Computed properties of ScRh6C2S2 (Pm)

This crystal was modelled from ScRh6C2Se2 (Pm; itself made from ScRh6P4 by substitution) by replacing Se by S.

We optimised the atoms and lattice with plane-wave PBEsol in GPAW, keeping the symmetry. We then ran rSCAN (VASP) on the result. For comparison we relaxed it with the machine-learned potential PET-OMAD-S.

Computing times, on virtual CPUs of a shared server
Method | k-points | One run
PBEsol (GPAW) | 5×9×5 | 1.9 min on 8 CPUs
rSCAN (VASP) | 5×9×5 | not given
PET-OMAD-S | n/a | under 1 s on 1 CPU
One run is the wall time to compute the 11-atom cell from scratch, at fixed geometry with those k-points, plus any analysis of its bands, orbitals and charges, which differs between methods.

The density of states is a broadened average over interpolated bands, and can be 20% or more from the value at the Fermi level itself. The formation energy's elemental references include diamond-cubic C and the S8 molecule. The k-mesh alone can make changes of about 3% in the density of states, so its trend here is hardly resolved.

{"space_group": "Pm (No. 6)", "abc_angstrom": [6.762, 3.238, 7.123], "angles": [90, 111.86, 90], "sites": [["C", "1b", 0.8224, 0.5, 0.7184], ["C", "1b", 0.2724, 0.5, 0.0595], ["Sc", "1a", 0.987, 0, 0.0078], ["S", "1a", 0.3362, 0, 0.6028], ["S", "1b", 0.7757, 0.5, 0.204], ["Rh", "1a", 0.4564, 0, 0.1236], ["Rh", "1a", 0.6689, 0, 0.5743], ["Rh", "1a", 0.98, 0, 0.4049], ["Rh", "1b", 0.288, 0.5, 0.339], ["Rh", "1b", 0.1275, 0.5, 0.7633], ["Rh", "1b", 0.6188, 0.5, 0.8691]]}

Formation energy (eV/atom): PBEsol gives −0.202, PET-OMAD-S gives −0.234
Volume per atom (Å³): PBEsol gives 13.16, PET-OMAD-S gives 13.10
Density of states within 0.4 eV of E_F (states/eV per atom): PBEsol gives 0.59, rSCAN gives 0.53

It has no band gap in PBEsol, and the states at the Fermi level are mainly Rh d. Local-orbital BLYP in the program SIESTA disagrees on the volume per atom, giving 14.86 Å³.

At 0 K, PET-OMAD-S finds it unstable against strain.